Monoclinic ScGa2PO7 from first principles

ScGa2PO7 was modelled from Ga3PO7 (R3m) by replacing 33.3% of the Ga by Sc in an ordered pattern.

Method
LDA: plane-wave DFT (VASP), gave the structure
G0W0@PBE: many-body GW (VASP), at the LDA geometry
SevenNet-0: machine-learned potential, relaxed for itself

Computing times, on virtual CPUs of a shared server
Method | k-points | One run
LDA (VASP) | 5×5×5 | not given
TASK (GPAW) | 5×5×5 | 7 min on 4 CPUs
HSE06 (VASP) | 3×3×3 | not given
G0W0@PBE (VASP) | 2×2×2 | not given
SevenNet-0 | n/a | under 1 s on 1 CPU
One run is the wall time to compute the 11-atom cell from scratch, at fixed geometry with those k-points, plus any analysis of its bands, orbitals and charges, which differs between methods.

A machine-learned potential finds that this structure, once disturbed, distorts and gains at least 8 meV per atom. The G0W0@PBE gap is rough, as its k-mesh is coarse. The formation energy's elemental references include orthorhombic P.

Properties
Property | Method and value
Band gap (eV) | LDA gives 4.06, G0W0@PBE gives 6.45
Formation energy (eV/atom) | LDA gives −2.756, SevenNet-0 gives −2.414
Volume per atom (Å³) | LDA gives 11.41, SevenNet-0 gives 12.19
Harmonic-mean electron mass (m_e) | LDA gives 0.465

In LDA the gap is indirect; the valence edge is mainly O p; the conduction edge is mainly Ga s and O s.

Stability
At 0 K, SevenNet-0 finds it unstable, with imaginary vibration at the zone centre (down to 46i cm⁻¹).

Structure
The crystal is monoclinic (Cm). Its primitive cell in POSCAR format:
ScGa2PO7
1.0
3.8224 2.314 2.2589
-3.8224 2.314 2.2589
0 -4.7872 2.4213
O P Sc Ga
7 1 1 2
Direct
0.2879 0.2879 0.9746
0.7372 0.3451 0.7217
0.7504 0.7504 0.3853
0.3013 0.9644 0.2748
0.9644 0.3013 0.2748
0.8883 0.8883 0.9033
0.3451 0.7372 0.7217
0.119 0.119 0.117
0.5949 0.5949 0.9942
0.5704 0.9726 0.582
0.9726 0.5704 0.582